Relaxed structures: MgYSn2

One point defect at a time was put into MgYSn2: Mg vacancy; Mg-on-Sn antisite; Sn interstitial. The perfect cell has 36 atoms. Its lattice was held, and the atoms relaxed.

MgYSn2 (I4/mmm), relaxed in PBEsol (VASP):
{"group": "I4/mmm", "cell": {"a": 4.506, "c": 9.388}, "sites": [["Mg", "2b", 0, 0, 0.5], ["Sn", "4d", 0, 0.5, 0.25], ["Y", "2a", 0, 0, 0]]}

A neutral Mg vacancy in MgYSn2 (I4/mmm), 36-atom cell, relaxed in r2SCAN (VASP):
{"group": "I4/mmm", "cell": {"a": 13.677, "c": 9.44}, "sites": [["Mg", "8h", 0.1679, 0.1679, 0], ["Mg", "8j", 0, 0.3329, 0.5], ["Sn", "4d", 0, 0.5, 0.25], ["Sn", "16k", 0.1671, 0.3329, 0.25], ["Sn", "16n", 0, 0.167, 0.2482], ["Y", "2a", 0, 0, 0], ["Y", "8h", 0.1618, 0.1618, 0.5], ["Y", "8i", 0, 0.3332, 0]]}

A neutral Mg vacancy in MgYSn2 (I4/mmm), 36-atom cell, relaxed in PBEsol (VASP):
{"group": "I4/mmm", "cell": {"a": 13.517, "c": 9.388}, "sites": [["Mg", "8h", 0.1678, 0.1678, 0], ["Mg", "8j", 0, 0.3331, 0.5], ["Sn", "4d", 0, 0.5, 0.25], ["Sn", "16k", 0.1671, 0.3329, 0.25], ["Sn", "16n", 0, 0.1665, 0.2488], ["Y", "2a", 0, 0, 0], ["Y", "8h", 0.1619, 0.1619, 0.5], ["Y", "8i", 0, 0.3329, 0]]}

A neutral Mg-on-Sn antisite in MgYSn2 (I4/mmm), 36-atom cell, relaxed in r2SCAN (VASP):
{"group": "I-4m2", "cell": {"a": 13.677, "c": 9.44}, "sites": [["Mg", "2b", 0, 0, 0.5], ["Mg", "2d", 0, 0.5, 0.75], ["Mg", "8h", 0.1666, 0.3334, 0.25], ["Mg", "8i", 0, 0.1635, 0.7491], ["Sn", "2a", 0, 0, 0], ["Sn", "8g", 0.1605, 0.1605, 0.5], ["Sn", "8g", 0.1679, 0.1679, 0], ["Sn", "8i", 0, 0.3316, 0.5001], ["Sn", "8i", 0, 0.3349, 0.9971], ["Y", "2c", 0, 0.5, 0.25], ["Y", "8h", 0.1672, 0.3328, 0.75], ["Y", "8i", 0, 0.1712, 0.2452]]}

A neutral Mg-on-Sn antisite in MgYSn2 (I4/mmm), 36-atom cell, relaxed in PBEsol (VASP):
{"group": "I-4m2", "cell": {"a": 13.517, "c": 9.388}, "sites": [["Mg", "2b", 0, 0, 0.5], ["Mg", "2d", 0, 0.5, 0.75], ["Mg", "8h", 0.1667, 0.3333, 0.25], ["Mg", "8i", 0, 0.1638, 0.75], ["Sn", "2a", 0, 0, 0], ["Sn", "8g", 0.1613, 0.1613, 0.5], ["Sn", "8g", 0.1682, 0.1682, 0], ["Sn", "8i", 0, 0.3318, 0.5001], ["Sn", "8i", 0, 0.3348, 0.9977], ["Y", "2c", 0, 0.5, 0.25], ["Y", "8h", 0.167, 0.333, 0.75], ["Y", "8i", 0, 0.171, 0.2453]]}

A neutral Sn interstitial in MgYSn2 (I4/mmm), 36-atom cell, relaxed in r2SCAN (VASP):
{"group": "I4mm", "cell": {"a": 13.677, "c": 9.44}, "sites": [["Mg", "2a", 0, 0, 0.3093], ["Mg", "8c", 0.1717, 0.1717, 0.6598], ["Mg", "8d", 0, 0.3328, 0.1594], ["Sn", "2a", 0, 0, 0.029], ["Sn", "4b", 0, 0.5, 0.4097], ["Sn", "8d", 0, 0.1827, 0.4241], ["Sn", "8d", 0, 0.1887, 0.8962], ["Sn", "16e", 0.1661, 0.3315, 0.4086], ["Y", "2a", 0, 0, 0.6692], ["Y", "8c", 0.1592, 0.1592, 0.1585], ["Y", "8d", 0, 0.3392, 0.6572]]}

A neutral Sn interstitial in MgYSn2 (I4/mmm), 36-atom cell, relaxed in PBEsol (VASP):
{"group": "I4mm", "cell": {"a": 13.517, "c": 9.388}, "sites": [["Mg", "2a", 0, 0, 0.3085], ["Mg", "8c", 0.1718, 0.1718, 0.6599], ["Mg", "8d", 0, 0.3326, 0.1594], ["Sn", "2a", 0, 0, 0.0302], ["Sn", "4b", 0, 0.5, 0.4096], ["Sn", "8d", 0, 0.1825, 0.4248], ["Sn", "8d", 0, 0.1884, 0.8952], ["Sn", "16e", 0.1662, 0.3314, 0.4087], ["Y", "2a", 0, 0, 0.6692], ["Y", "8c", 0.1589, 0.1589, 0.1584], ["Y", "8d", 0, 0.3394, 0.6573]]}
